Relaxed structures: HfNi4Al3

One point defect at a time was put into HfNi4Al3: Hf vacancy; Al-on-Hf antisite. The perfect cell has 32 atoms. Its lattice was held, and the atoms relaxed.

HfNi4Al3 (P4/mmm), relaxed in r2SCAN:
{"group": "P4/mmm", "cell": {"a": 4.169, "c": 5.92}, "sites": [["Al", "1b", 0, 0, 0.5], ["Al", "1c", 0.5, 0.5, 0], ["Al", "1d", 0.5, 0.5, 0.5], ["Hf", "1a", 0, 0, 0], ["Ni", "4i", 0, 0.5, 0.2638]]}

HfNi4Al3 (P4/mmm), relaxed in r2SCAN+SOC:
{"group": "P4/mmm", "cell": {"a": 4.167, "c": 5.921}, "sites": [["Al", "1b", 0, 0, 0.5], ["Al", "1c", 0.5, 0.5, 0], ["Al", "1d", 0.5, 0.5, 0.5], ["Hf", "1a", 0, 0, 0], ["Ni", "4i", 0, 0.5, 0.2636]]}

A neutral Hf vacancy in HfNi4Al3 (P4/mmm), 32-atom cell, relaxed in r2SCAN:
{"group": "I4/mmm", "cell": {"a": 8.338, "c": 11.841}, "sites": [["Al", "4d", 0, 0.5, 0.25], ["Al", "4e", 0, 0, 0.2439], ["Al", "8f", 0.25, 0.25, 0.25], ["Al", "8h", 0.2419, 0.2419, 0], ["Hf", "2b", 0, 0, 0.5], ["Hf", "4c", 0, 0.5, 0], ["Ni", "16n", 0, 0.2485, 0.367], ["Ni", "16n", 0, 0.2495, 0.1304]]}

A neutral Hf vacancy in HfNi4Al3 (P4/mmm), 32-atom cell, relaxed in PBEsol:
{"group": "I4/mmm", "cell": {"a": 8.323, "c": 11.815}, "sites": [["Al", "4d", 0, 0.5, 0.25], ["Al", "4e", 0, 0, 0.2436], ["Al", "8f", 0.25, 0.25, 0.25], ["Al", "8h", 0.2415, 0.2415, 0], ["Hf", "2b", 0, 0, 0.5], ["Hf", "4c", 0, 0.5, 0], ["Ni", "16n", 0, 0.2485, 0.3673], ["Ni", "16n", 0, 0.2496, 0.1304]]}

A neutral Hf vacancy in HfNi4Al3 (P4/mmm), 32-atom cell, relaxed in r2SCAN+SOC:
{"group": "I4/mmm", "cell": {"a": 8.335, "c": 11.842}, "sites": [["Al", "4d", 0, 0.5, 0.25], ["Al", "4e", 0, 0, 0.244], ["Al", "8f", 0.25, 0.25, 0.25], ["Al", "8h", 0.242, 0.242, 0], ["Hf", "2b", 0, 0, 0.5], ["Hf", "4c", 0, 0.5, 0], ["Ni", "16n", 0, 0.2486, 0.3671], ["Ni", "16n", 0, 0.2495, 0.1303]]}

A neutral Al-on-Hf antisite in HfNi4Al3 (P4/mmm), 32-atom cell, relaxed in r2SCAN:
{"group": "I4/mmm", "cell": {"a": 8.338, "c": 11.841}, "sites": [["Al", "2a", 0, 0, 0], ["Al", "4d", 0, 0.5, 0.25], ["Al", "4e", 0, 0, 0.2471], ["Al", "8f", 0.25, 0.25, 0.25], ["Al", "8h", 0.2468, 0.2468, 0], ["Hf", "2b", 0, 0, 0.5], ["Hf", "4c", 0, 0.5, 0], ["Ni", "16n", 0, 0.2455, 0.1277], ["Ni", "16n", 0, 0.2494, 0.3676]]}

A neutral Al-on-Hf antisite in HfNi4Al3 (P4/mmm), 32-atom cell, relaxed in PBEsol:
{"group": "I4/mmm", "cell": {"a": 8.323, "c": 11.815}, "sites": [["Al", "2a", 0, 0, 0], ["Al", "4d", 0, 0.5, 0.25], ["Al", "4e", 0, 0, 0.2475], ["Al", "8f", 0.25, 0.25, 0.25], ["Al", "8h", 0.2472, 0.2472, 0], ["Hf", "2b", 0, 0, 0.5], ["Hf", "4c", 0, 0.5, 0], ["Ni", "16n", 0, 0.2454, 0.1276], ["Ni", "16n", 0, 0.2495, 0.3678]]}

A neutral Al-on-Hf antisite in HfNi4Al3 (P4/mmm), 32-atom cell, relaxed in r2SCAN+SOC:
{"group": "I4/mmm", "cell": {"a": 8.335, "c": 11.842}, "sites": [["Al", "2a", 0, 0, 0], ["Al", "4d", 0, 0.5, 0.25], ["Al", "4e", 0, 0, 0.2472], ["Al", "8f", 0.25, 0.25, 0.25], ["Al", "8h", 0.2468, 0.2468, 0], ["Hf", "2b", 0, 0, 0.5], ["Hf", "4c", 0, 0.5, 0], ["Ni", "16n", 0, 0.2456, 0.1276], ["Ni", "16n", 0, 0.2494, 0.3678]]}
